Computed properties of In3BNAs3 (R3m)

This crystal was modelled from In3AlNAs3 (R3m; itself made from InAs by substitution) by replacing Al by B.

Method
The geometry is from r2SCAN (VASP, 520 eV cutoff) under symmetry constraints. Values from PBEsol (VASP) and the machine-learned potential MACE-MPA-0 follow a separate relaxation.

Computing times, on virtual CPUs of a shared AMD EPYC server
Method | k-points | One run
r2SCAN (VASP) | 10×10×10 | 3 min on 12 CPUs
PBEsol (VASP) | 10×10×10 | 2.8 min on 6 CPUs
HSE06 (VASP) | 8×8×8 | 1.9 h on 16 CPUs
MACE-MPA-0 | n/a | under 1 s on 1 CPU
One run is the wall time to compute the 8-atom cell from scratch, at fixed geometry with those k-points, plus any analysis of its bands, orbitals and charges, which differs between methods. HSE06 (VASP) takes its exact exchange from every second k-point along each axis.

A machine-learned potential finds that this structure, once disturbed, distorts and gains at least 653 meV per atom. The density of states is a broadened average over interpolated bands, and can be 20% or more from the value at the Fermi level itself.

Structure
The crystal is trigonal (R3m). Its primitive cell in extended XYZ format, in Å:
8
Lattice="2.0277 3.512 0 -2.0277 3.512 0 0 -2.3413 12.9172" pbc="T T T"
N 0 0 9.41
B 0 2.341 9.024
As 0 4.683 12.651
As 0 2.341 7.031
As 0 4.683 3.398
In 0 0 11.527
In 0 4.683 5.998
In 0 0 2.317

Stability
At 0 K, MACE-MPA-0 finds it unstable, with imaginary vibration at the zone centre (down to 333i cm⁻¹). In r2SCAN it is unstable against its elements.

Properties
Formation energy (eV/atom): r2SCAN gives 0.473, PBEsol gives 0.587, MACE-MPA-0 gives 0.520
Volume per atom (Å³): r2SCAN gives 23.00, PBEsol gives 22.57, MACE-MPA-0 gives 23.98
Density of states at E_F (states/eV per atom): r2SCAN gives 0.16, PBEsol gives 0.23

It has no band gap in r2SCAN, and the states at the Fermi level are mainly As p and N p. It has none in HSE06 either.